Crystal record: NbWCr2P4 (P3m1)

NbWCr2P4 was derived from NbWMo2P4 (P3m1; itself made from MoP by substitution) by replacing Mo by Cr.

Method
Structure relaxed by PBEsol in the program VASP. Relaxed separately: the machine-learned potential SevenNet-0.

Computing times, on virtual CPUs of a shared server
Method | Work | Runs | Total CPU time
SevenNet-0 | 4 cells of 8 atoms, relaxed, some with phonons and elastic constants | 149 | 1.1 min
This crystal was computed as one of a series. A total includes any relaxation, mostly from another method's geometry, and further runs for band edges, spin states, other properties or references, whose cells and meshes can differ.

The density of states is a broadened average over interpolated bands, and can be 20% or more from the value at the Fermi level itself. The properties listed below are for a state with no moment on Cr. The formation energy's elemental references include orthorhombic P.

Properties
Property | PBEsol | SevenNet-0
Formation energy (eV/atom) | −0.679 | −0.583
Volume per atom (Å³) | 13.42 | 14.04
Bulk modulus (GPa) | n/a | 138
Density of states at E_F (states/eV per atom) | 0.55 | n/a

It has no band gap in PBEsol, and the states at the Fermi level are mainly Cr d.

Stability
At 0 K, SevenNet-0 finds it unstable, with imaginary vibration in a supercell of 32 atoms (down to 91i cm⁻¹).

Structure
The crystal is trigonal (P3m1). Its primitive cell in JSON:
{"lattice_angstrom": [[1.5808, -2.7381, 0.0], [-3.1616, 0.0, 0.0], [0.0, 0.0, -12.4024]], "species": ["P", "P", "P", "P", "Nb", "Cr", "Cr", "W"], "fractional": [[0.3333, 0.6667, 0.8568], [0.3333, 0.6667, 0.6269], [0.3333, 0.6667, 0.3969], [0.3333, 0.6667, 0.1193], [0.0, 0.0, 0.2575], [0.0, 0.0, 0.743], [0.0, 0.0, 0.511], [0.0, 0.0, 0.9885]]}